Orthorhombic Gd2Eu3Al5 from first principles

The starting structure is that of EuAl (Pmmn), with the Eu on one of its sites replaced by Gd.

VASP relaxed the atoms and the lattice in PBE+U, with PBE PAW potentials (Al, Eu, Gd), a 520 eV cutoff, Gaussian smearing of 0.1 eV, U = 6 eV on Eu f, U = 6 eV on Gd f and 5×3×3 k-points along the computed cell's own vectors. The spins are collinear and spin–orbit coupling is left out, so no moment has an orbital part. An atom's moment is the part within a sphere round it, so the atoms' moments needn't add up to the cell's. In a test, a search of spin orders like the one below ended with antiparallel spins for three in four known antiferromagnets, and with parallel ones for seven in eight ferromagnets.

Computing times, on virtual CPUs of a shared Intel Xeon server
Method | k-points | Work | Runs | Total CPU time
PBE+U (VASP) | 5×3×3 | 1 cell of 20 atoms, relaxed | 6 | 69 h
A total includes any relaxation, mostly from another method's geometry, and further runs for band edges, spin states, other properties or references, whose cells and meshes can differ.

The PBE+U formation energy is against the pure elements, each relaxed by the same method, and has no fitted corrections. In a test on known compounds, such values lay typically 0.05 eV per atom from measured enthalpies, and over 0.18 in one case of ten. It doesn't show whether the crystal is stable against other compounds.

Property | Method and value
Net spin moment of the 20-atom cell | PBE+U gives 74.65 μB
Formation energy | PBE+U gives −0.276 eV/atom
Volume | PBE+U gives 26.58 Å³ per atom

In PBE+U the state given has parallel spins, and no gap or one of under 0.1 eV. Its spins started with sizes of 7 μB on Eu and 7 μB on Gd. The crystal was first relaxed from a start with parallel spins, and two other patterns of signs were then tried at that geometry. The first state is the one given. The nearest other had antiparallel spins that don't cancel, with a net moment of 58.97 μB for this cell, and lay 7 meV per atom of Eu or Gd above it. So small a difference leaves the true order open. The relaxation kept the symmetry of the atoms and their starting spins. Any distortions of under 0.02 Å were then averaged out.

The crystal is orthorhombic, Pmmn (No. 59, origin choice 1), with a = 5.761 Å, b = 9.393 Å, c = 9.824 Å. These and the sites are of the conventional cell, and the computed one has 20 atoms.

Element | Site | Position | Spin moment in PBE+U (μB)
Al | 4f | 0.2605, 0, 0.1881 | −0.01
Al | 4e | 0, 0.1474, 0.3767 | −0.02
Al | 2a | 0, 0, 0.9463 | −0.02
Eu | 4e | 0, 0.3169, 0.0847 | 6.78
Eu | 2b | 0, 1/2, 0.4723 | 6.79
Gd | 4e | 0, 0.2081, 0.6912 | 7.07